Crystal record: LaLuY2O6 (P3m1)

LaLuY2O6 was derived from LaYO3 (P3m1; itself made from La2O3 by substitution) by replacing 50% of the La by Lu in an ordered pattern. Its cell repeats the parent's along one axis only, so it is a superlattice, whose gap and energy can be far from those of a well-mixed alloy.

VASP relaxed the cell in PBE, with PBE PAW potentials (O, Y_sv, La, Lu_3), a 520 eV cutoff, Gaussian smearing of 0.02 eV. That geometry also served for the hybrid HSE06@PBE (GPAW). A copy was also relaxed with the machine-learned potential SevenNet-0.

Computing times, on virtual CPUs of a shared server
Method | k-points | One run
PBE (VASP) | 8×8×2 | not given
revTPSS (VASP) | 8×8×2 | not given
HSE06@PBE (GPAW) | 4×4×1 | 2.4 min on 2 CPUs
SevenNet-0 | n/a | under 1 s on 1 CPU
One run is the wall time to compute the 10-atom cell from scratch, at fixed geometry with those k-points, plus any analysis of its bands, orbitals and charges, which differs between methods.

PBE (VASP): With the Lu_3 pseudopotential, Lu's bonds to O and F come out up to about 1% shorter than in all-electron runs with the same functional, and volumes up to 4% smaller.

The crystal is trigonal (P3m1). Its primitive cell in POSCAR format:
LaLuY2O6
1.0
3.7177 0 0
-1.8589 3.2196 0
0 0 11.8557
O Y Lu La
6 2 1 1
Direct
0 0 0.1866
0 0 0.6628
0.6667 0.3333 0.3295
0.6667 0.3333 0.8119
0.3333 0.6667 0.0112
0.3333 0.6667 0.4904
0.6667 0.3333 0.1381
0.6667 0.3333 0.615
0 0 0.3758
0 0 0.8788

La has 7 O at 2.29 to 2.66 Å; Y has 7 O at 2.22 to 2.62 Å; Lu has 7 O at 2.22 to 2.54 Å.

Property | Method and value
Band gap (eV) | PBE gives 3.96, HSE06@PBE gives 5.92
Formation energy (eV/atom) | PBE gives −3.503, SevenNet-0 gives −3.507
Volume per atom (Å³) | PBE gives 14.19, SevenNet-0 gives 14.23
Bulk modulus (GPa) | SevenNet-0 gives 132
Harmonic-mean electron mass (m_e) | PBE gives 1.671
Harmonic-mean hole mass (m_e) | PBE gives 1.22

In PBE the gap is indirect; the valence edge is mainly O p; the conduction edge is mainly La d, La f and Y d.

At 0 K, SevenNet-0 finds no imaginary vibration in a supercell of 40 atoms.